Relaxed structures: Sc2CCl2

Sheets with different numbers of (0001) layers were taken from layered Sc2CCl2, stacked as in the bulk. Indices refer to the conventional cell of the ordered crystal (P-3m1). Each sheet stands free in vacuum, and its atoms and in-plane lattice relaxed.

Sc2CCl2 (P-3m1), relaxed in r2SCAN+rVV10 (our DFT code):
{"group": "P-3m1", "cell": {"a": 3.427, "c": 8.863}, "sites": [["C", "1b", 0, 0, 0.5], ["Cl", "2d", "1/3", "2/3", 0.1741], ["Sc", "2d", "1/3", "2/3", 0.6385]]}

Sc2CCl2 (P-3m1), relaxed in LDA (GPAW):
{"group": "P-3m1", "cell": {"a": 3.361, "c": 8.64}, "sites": [["C", "1b", 0, 0, 0.5], ["Cl", "2d", "1/3", "2/3", 0.1704], ["Sc", "2d", "1/3", "2/3", 0.6405]]}

A sheet of Sc2CCl2 (P-3m1), 1 layer, relaxed in r2SCAN+rVV10 (our DFT code):
5
Lattice="3.4276 0 0 -1.7138 2.9684 0 0 0 18.8242" pbc="T T F"
Cl 0 1.979 6.522
Sc 1.714 0.989 8.184
C 0 0 9.412
Sc 0 1.979 10.64
Cl 1.714 0.989 12.303

A sheet of Sc2CCl2 (P-3m1), 1 layer, relaxed in rVV10 (VASP):
5
Lattice="3.453 0 0 -1.7265 2.9904 0 0 0 18.8242" pbc="T T F"
Cl 0 1.994 6.493
Sc 1.726 0.997 8.175
C 0 0 9.412
Sc 0 1.994 10.649
Cl 1.726 0.997 12.331

A sheet of Sc2CCl2 (P-3m1), 1 layer, relaxed in LDA (GPAW):
5
Lattice="3.3584 0 0 -1.6792 2.9085 0 0 0 18.8242" pbc="T T F"
Cl 0 1.939 6.561
Sc 1.679 0.969 8.197
C 0 0 9.412
Sc 0 1.939 10.627
Cl 1.679 0.969 12.263

A sheet of Sc2CCl2 (P-3m1), 2 layers, relaxed in r2SCAN+rVV10 (our DFT code):
10
Lattice="3.4277 0 0 -1.7138 2.9684 0 0 0 27.6833" pbc="T T F"
Cl 0 1.979 6.514
Sc 1.714 0.989 8.177
C 0 0 9.405
Sc 0 1.979 10.632
Cl 1.714 0.989 12.293
Cl 0 1.979 15.39
Sc 1.714 0.989 17.051
C 0 0 18.279
Sc 0 1.979 19.507
Cl 1.714 0.989 21.169

A sheet of Sc2CCl2 (P-3m1), 2 layers, relaxed in rVV10 (VASP):
10
Lattice="3.453 0 0 -1.7265 2.9904 0 0 0 27.6833" pbc="T T F"
Cl 0 1.994 6.484
Sc 1.727 0.997 8.166
C 0 0 9.403
Sc 0 1.994 10.64
Cl 1.727 0.997 12.32
Cl 0 1.994 15.363
Sc 1.727 0.997 17.043
C 0 0 18.28
Sc 0 1.994 19.518
Cl 1.727 0.997 21.2

A sheet of Sc2CCl2 (P-3m1), 2 layers, relaxed in LDA (GPAW):
10
Lattice="3.3589 0 0 -1.6794 2.9089 0 0 0 27.6833" pbc="T T F"
Cl 0 1.939 6.638
Sc 1.679 0.97 8.274
C 0 0 9.489
Sc 0 1.939 10.704
Cl 1.679 0.97 12.34
Cl 0 1.939 15.343
Sc 1.679 0.97 16.979
C 0 0 18.194
Sc 0 1.939 19.409
Cl 1.679 0.97 21.045

A sheet of Sc2CCl2 (P-3m1), 3 layers, relaxed in r2SCAN+rVV10 (our DFT code):
15
Lattice="3.4274 0 0 -1.7137 2.9682 0 0 0 36.5424" pbc="T T F"
Cl 0 1.979 6.502
Sc 1.714 0.989 8.164
C 0 0 9.392
Sc 0 1.979 10.62
Cl 1.714 0.989 12.281
Cl 0 1.979 15.382
Sc 1.714 0.989 17.044
C 0 0 18.271
Sc 0 1.979 19.499
Cl 1.714 0.989 21.16
Cl 0 1.979 24.261
Sc 1.714 0.989 25.922
C 0 0 27.15
Sc 0 1.979 28.378
Cl 1.714 0.989 30.041

A sheet of Sc2CCl2 (P-3m1), 3 layers, relaxed in rVV10 (VASP):
15
Lattice="3.4531 0 0 -1.7265 2.9904 0 0 0 36.5424" pbc="T T F"
Cl 0 1.994 6.482
Sc 1.727 0.997 8.164
C 0 0 9.401
Sc 0 1.994 10.638
Cl 1.727 0.997 12.318
Cl 0 1.994 15.355
Sc 1.727 0.997 17.034
C 0 0 18.271
Sc 0 1.994 19.508
Cl 1.727 0.997 21.188
Cl 0 1.994 24.224
Sc 1.727 0.997 25.904
C 0 0 27.141
Sc 0 1.994 28.378
Cl 1.727 0.997 30.06

A sheet of Sc2CCl2 (P-3m1), 3 layers, relaxed in LDA (CP2K):
15
Lattice="3.364 0 0 -1.682 2.9133 0 0 0 36.5424" pbc="T T F"
Cl 0 1.942 6.786
Sc 1.682 0.971 8.423
C 0 0 9.638
Sc 0 1.942 10.853
Cl 1.682 0.971 12.488
Cl 0 1.942 15.421
Sc 1.682 0.971 17.057
C 0 0 18.271
Sc 0 1.942 19.486
Cl 1.682 0.971 21.121
Cl 0 1.942 24.054
Sc 1.682 0.971 25.69
C 0 0 26.905
Sc 0 1.942 28.119
Cl 1.682 0.971 29.756
